ZrRuNiMg (F-43m)

ZrRuNiMg was derived from ZrRuNiIn (F-43m) by replacing In by Mg.

Method
We optimised the atoms and lattice with plane-wave r2SCAN in our DFT code, keeping the symmetry. For comparison we relaxed it with the hybrid HSE06 (our DFT code).

Computing times, on virtual CPUs of a shared AMD EPYC server
Method | k-points | One run
r2SCAN (our DFT code) | 10×10×10 | 33 s on 1 CPU
r2SCAN+rVV10 (our DFT code) | 10×10×10 | 21 s on 1 CPU
HSE06 (our DFT code) | 8×8×8 | 30 s on 4 CPUs
One run is the wall time to compute the 4-atom cell from scratch, at fixed geometry with those k-points, plus any analysis of its bands, orbitals and charges, which differs between methods.

The properties listed below are for a state with no moment on Ni. The plasma energy is the unscreened one, from the bands' slopes on the Fermi surface, which was sampled on a fine grid of its own, and not on the k-mesh. It is not the plasmon's energy, which is shifted by transitions between bands. Among metals that have been measured, Drude fits to optical data mostly come within 10% of such values for simple and noble metals. They are up to about 40% lower for transition metals and their compounds, and lower still for strongly correlated ones. The resistivity is only the part that phonons cause in a perfect, ordered crystal, by the Boltzmann equation with harmonic phonons and no thermal expansion. ABINIT's is scaled to our DFT code's PBEsol plasma energy. In tests, half of 74 compounds measured 1.1 to 2 times r2SCAN's value, or 1.2 to 2.1 times PBEsol's, in part from their defects. A quarter measured more, carbides often several times as much, and a few about a third less than was computed. HSE06 tends to make a metal's bands too wide and its moments too large, so a GGA is often nearer to measurement.

Structure
The crystal is cubic (F-43m). Its primitive cell in extended XYZ format, in Å:
4
Lattice="0 3.1429 3.1429 3.1429 0 3.1429 3.1429 3.1429 0" pbc="T T T"
Ni 4.714 4.714 4.714
Zr 0 0 0
Ru 1.571 1.571 1.571
Mg 3.143 3.143 3.143

Stability
At 0 K, r2SCAN finds no imaginary vibration in a supercell of 256 atoms.

Properties
Formation energy (eV/atom): r2SCAN gives −0.359, HSE06 gives −0.434
Volume per atom (Å³): r2SCAN gives 15.52, HSE06 gives 15.39
Resistivity from phonons at 300 K (mean over directions), in μΩ cm: r2SCAN gives 16.8
Drude plasma energy (mean over directions), in eV: r2SCAN gives 2.71

It has no band gap in r2SCAN. It has none in HSE06 either.